Crystal record: Ca6NiAs2 (P-62m)

The starting structure is a calculated one from the Alexandria database (agm002260766).

r2SCAN: meta-GGA DFT (our DFT code), gave the structure
HSE06: hybrid DFT (our DFT code), at the r2SCAN geometry
PBEsol: plane-wave DFT (our DFT code), relaxed for itself
PET-OMat-S: machine-learned potential, relaxed for itself

Computing times, on virtual CPUs of a shared AMD EPYC server
Method | k-points | One run
r2SCAN (our DFT code) | 5×5×8 | 52 s on 1 CPU
r2SCAN (VASP) | 5×5×8 | not given
PBEsol (our DFT code) | 5×5×8 | 32 s on 1 CPU
r2SCAN+rVV10 (our DFT code) | 5×5×8 | 66 s on 2 CPUs
HSE06 (our DFT code) | 5×5×8 | 63 s on 8 CPUs
HISS (our DFT code) | 5×5×8 | 63 s on 8 CPUs
PET-OMat-S | n/a | under 1 s on 1 CPU
PBEsol+DMFT (w2dynamics) | 8×6×6 | not given
One run is the wall time to compute the 9-atom cell from scratch, at fixed geometry with those k-points, plus any analysis of its bands, orbitals and charges, which differs between methods. DMFT's k-points and times are for primitive cells, which can have fewer atoms, and one run covers its bands and all the iterations of its loop.

The properties listed below are for a state with no moment on Ni. HSE06 tends to make a metal's bands too wide and its moments too large, so a GGA is often nearer to measurement. The density of states is a broadened average over interpolated bands, and can be 20% or more from the value at the Fermi level itself.

Property | r2SCAN | HSE06 | PBEsol | PET-OMat-S
Formation energy (eV/atom) | −0.719 | n/a | −0.636 | −0.623
Volume per atom (Å³) | 26.53 | n/a | 25.72 | 26.85
Bulk modulus (GPa) | n/a | n/a | 42 | 38
Density of states at E_F (states/eV per atom) | 0.56 | 0.46 | 0.61 | n/a
Shear modulus (GPa) | n/a | n/a | 22 | 20
Debye temperature from elasticity (K) | n/a | n/a | 294 | 280
Highest phonon at Γ (cm⁻¹) | n/a | n/a | 244 | 233

It has no band gap in r2SCAN. It has none in HSE06 or HISS either. Dynamical mean-field theory (PBEsol+DMFT in w2dynamics; U = 8.5 eV and J = 0.93 eV on Ni d; a static U of 2 eV on As p) describes the paramagnet at 600 K. Such results depend on U and J, and some true Mott insulators stay metals. The paramagnet is a Fermi liquid. It has a mass enhancement of 1.0 and no large unscreened d moment.

At 0 K, PBEsol finds no imaginary vibration at the zone centre, though PET-OMat-S finds it unstable, with imaginary vibration in a supercell of 18 atoms (down to 32i cm⁻¹).

data_Ca6NiAs2
_symmetry_space_group_name_H-M 'P-62m'
_symmetry_Int_Tables_number 189
_cell_length_a 7.904
_cell_length_b 7.904
_cell_length_c 4.414
_cell_angle_alpha 90
_cell_angle_beta 90
_cell_angle_gamma 120
loop_
_atom_site_label
_atom_site_fract_x
_atom_site_fract_y
_atom_site_fract_z
Ca1 0 0.4141 0
Ca2 0 0.7472 0.5
Ni1 0 0 0
As1 0.3333 0.6667 0.5